Relaxed structures: W2C

In W2C, one C atom in 9 (site 1 of 2) was replaced by Se or Br. All runs used one cell of 27 atoms, in which the atoms and the lattice relaxed.

W2C (P-31m), relaxed in SOGGA (VASP):
{"group": "P-31m", "cell": {"a": 5.191, "c": 4.736}, "sites": [["C", "1a", 0, 0, 0], ["C", "2d", "1/3", "2/3", 0.5], ["W", "6k", 0, 0.3325, 0.2473]]}

Se substituting for C (site 1 of 2) in W2C (P-31m), 1 in 9, relaxed in r2SCAN (VASP):
{"group": "R-3m", "cell": {"a": 9.279, "c": 14.37}, "sites": [["C", "6c", 0, 0, 0.3363], ["C", "18g", 0, 0.3313, 0.5], ["Se", "3a", 0, 0, 0], ["W", "18h", 0.0646, 0.5323, 0.5895], ["W", "18h", 0.1043, 0.5522, 0.9233], ["W", "18h", 0.1106, 0.5553, 0.2495]]}

Se substituting for C (site 1 of 2) in W2C (P-31m), 1 in 9, relaxed in PBEsol (VASP):
{"group": "R-3m", "cell": {"a": 9.231, "c": 14.308}, "sites": [["C", "6c", 0, 0, 0.3351], ["C", "18g", 0, 0.3309, 0.5], ["Se", "3a", 0, 0, 0], ["W", "18h", 0.0664, 0.5332, 0.5889], ["W", "18h", 0.1052, 0.5526, 0.9221], ["W", "18h", 0.1108, 0.2217, 0.583]]}

Se substituting for C (site 1 of 2) in W2C (P-31m), 1 in 9, relaxed in SOGGA (VASP):
{"group": "R-3m", "cell": {"a": 9.207, "c": 14.276}, "sites": [["C", "6c", 0, 0, 0.3348], ["C", "18g", 0, 0.3309, 0.5], ["Se", "3a", 0, 0, 0], ["W", "18h", 0.0672, 0.5336, 0.5886], ["W", "18h", 0.106, 0.553, 0.9215], ["W", "18h", 0.1106, 0.2211, 0.583]]}

Br substituting for C (site 1 of 2) in W2C (P-31m), 1 in 9, relaxed in r2SCAN (VASP):
{"group": "R-3m", "cell": {"a": 9.281, "c": 14.409}, "sites": [["Br", "3a", 0, 0, 0], ["C", "6c", 0, 0, 0.3365], ["C", "18g", 0, 0.3301, 0.5], ["W", "18h", 0.0619, 0.5309, 0.5892], ["W", "18h", 0.1055, 0.5528, 0.9227], ["W", "18h", 0.1109, 0.5554, 0.2494]]}

Br substituting for C (site 1 of 2) in W2C (P-31m), 1 in 9, relaxed in PBEsol (VASP):
{"group": "R-3m", "cell": {"a": 9.236, "c": 14.323}, "sites": [["Br", "3a", 0, 0, 0], ["C", "6c", 0, 0, 0.3349], ["C", "18g", 0, 0.33, 0.5], ["W", "18h", 0.0643, 0.5321, 0.5888], ["W", "18h", 0.1061, 0.553, 0.9215], ["W", "18h", 0.1106, 0.2213, 0.583]]}

Br substituting for C (site 1 of 2) in W2C (P-31m), 1 in 9, relaxed in SOGGA (VASP):
{"group": "R-3m", "cell": {"a": 9.211, "c": 14.285}, "sites": [["Br", "3a", 0, 0, 0], ["C", "6c", 0, 0, 0.3345], ["C", "18g", 0, 0.3299, 0.5], ["W", "18h", 0.0655, 0.5328, 0.5885], ["W", "18h", 0.1069, 0.5534, 0.9208], ["W", "18h", 0.1104, 0.2208, 0.5831]]}
